Relaxed structures: ScAl3O6

One point defect at a time was put into ScAl3O6: Sc vacancy; Al-on-Sc antisite; Sc-on-Al antisite (5-fold site). The perfect cell has 40 atoms. Its lattice was held, and the atoms relaxed.

A neutral Sc vacancy in ScAl3O6 (P-3m1), 40-atom cell, spin-polarized, relaxed in PBEsol (VASP):
{"group": "P-3m1", "cell": {"a": 6.232, "c": 11.578}, "sites": [["Al", "1a", 0, 0, 0], ["Al", "2d", "1/3", "2/3", 0.7567], ["Al", "3e", 0, 0.5, 0], ["Al", "6i", 0.1666, 0.3332, 0.2431], ["O", "2c", 0, 0, 0.2472], ["O", "2d", "1/3", "2/3", 0.5953], ["O", "2d", "1/3", "2/3", 0.9243], ["O", "6i", 0.0015, 0.5008, 0.7625], ["O", "6i", 0.1649, 0.3297, 0.0784], ["O", "6i", 0.1796, 0.3592, 0.4026], ["Sc", "3f", 0, 0.5, 0.5]]}

A neutral Al-on-Sc antisite in ScAl3O6 (P-3m1), 40-atom cell, relaxed in PBEsol (VASP):
{"group": "P-3m1", "cell": {"a": 6.232, "c": 11.578}, "sites": [["Al", "1a", 0, 0, 0], ["Al", "1b", 0, 0, 0.5], ["Al", "2d", "1/3", "2/3", 0.7535], ["Al", "3e", 0, 0.5, 0], ["Al", "6i", 0.1654, 0.3307, 0.2465], ["O", "2c", 0, 0, 0.2371], ["O", "2d", "1/3", "2/3", 0.5884], ["O", "2d", "1/3", "2/3", 0.9175], ["O", "6i", 0.0019, 0.501, 0.2501], ["O", "6i", 0.1547, 0.3094, 0.4114], ["O", "6i", 0.169, 0.3381, 0.0788], ["Sc", "3f", 0, 0.5, 0.5]]}

A neutral Sc-on-Al antisite (5-fold site) in ScAl3O6 (P-3m1), 40-atom cell, relaxed in PBEsol (VASP):
{"group": "P3m1", "cell": {"a": 6.232, "c": 11.578}, "sites": [["Al", "1b", "1/3", "2/3", 0.2435], ["Al", "1c", "2/3", "1/3", 0.002], ["Al", "3d", 0.1669, 0.3338, 0.0036], ["Al", "3d", 0.3345, 0.1672, 0.2442], ["Al", "3d", 0.5005, 0.0009, 0.7562], ["O", "1a", 0, 0, 0.5805], ["O", "1a", 0, 0, 0.9327], ["O", "1b", "1/3", "2/3", 0.0792], ["O", "1b", "1/3", "2/3", 0.4058], ["O", "1c", "2/3", "1/3", 0.2452], ["O", "1c", "2/3", "1/3", 0.7546], ["O", "3d", 0.1667, 0.3335, 0.2441], ["O", "3d", 0.1775, 0.355, 0.756], ["O", "3d", 0.3352, 0.1676, 0.4065], ["O", "3d", 0.337, 0.1685, 0.0809], ["O", "3d", 0.5003, 0.0006, 0.5902], ["O", "3d", 0.5017, 0.0033, 0.9227], ["Sc", "1a", 0, 0, 0.7557], ["Sc", "1c", "2/3", "1/3", 0.4999], ["Sc", "3d", 0.1673, 0.3345, 0.4959]]}
